Crystal record: Pd4CuGa (C2/m)

This crystal was built from Pd4CuIn (C2/m) by replacing In by Ga.

VASP relaxed the cell in r2SCAN, with PBE PAW potentials (Cu, Ga_d, Pd), a 500 eV cutoff, Gaussian smearing of 0.1 eV. A copy was also relaxed with the machine-learned potential PET-OMAD-S and BEEF-vdW (VASP).

Computing times, on virtual CPUs of a shared Intel Xeon server
Method | k-points | One run
r2SCAN (VASP) | 11×11×7 | not given
BEEF-vdW (VASP) | 11×11×7 | not given
PET-OMAD-S | n/a | under 1 s on 1 CPU
PBEsol+DMFT (w2dynamics) | 12×12×6 | 7.4 min on 16 CPUs
One run is the wall time to compute the 6-atom cell from scratch, at fixed geometry with those k-points, plus any analysis of its bands, orbitals and charges, which differs between methods. DMFT's k-points and times are for primitive cells, which can have fewer atoms, and one run covers its bands and all the iterations of its loop.

The cell's proportions changed by 63% as it relaxed. BEEF-vdW is a GGA with nonlocal correlation for dispersion forces, fitted with surface chemistry in mind. The density of states is a broadened average over interpolated bands, and can be 20% or more from the value at the Fermi level itself.

Method | Formation energy (eV/atom) | Volume per atom (Å³) | Bulk modulus (GPa) | Density of states at E_F (states/eV per atom)
r2SCAN | −0.386 | 14.18 | n/a | 0.34
PET-OMAD-S | −0.379 | 13.83 | 174 | n/a
BEEF-vdW | −0.368 | 14.95 | n/a | 0.37

It has no band gap in r2SCAN, and the states at the Fermi level are mainly Pd d. Dynamical mean-field theory (PBEsol+DMFT in w2dynamics; U = 5.1 eV and J = 0.7 eV on Pd d) describes the paramagnet at 600 K. Such results depend on U and J. The paramagnet is a Fermi liquid. It has a mass enhancement of 1.0 and no large unscreened d moment.

At 0 K, PET-OMAD-S finds no imaginary vibration in a supercell of 48 atoms.

The crystal is monoclinic (C2/m). Its primitive cell in POSCAR format:
Pd4CuGa
1.0
5.284 -1.4505 0.2493
5.284 1.4505 0.2493
-1.8312 0 5.4626
Cu Pd Ga
1 4 1
Direct
0 0 0
0.3448 0.3448 0.1748
0.6552 0.6552 0.8252
0.3464 0.3464 0.6704
0.6536 0.6536 0.3296
0 0 0.5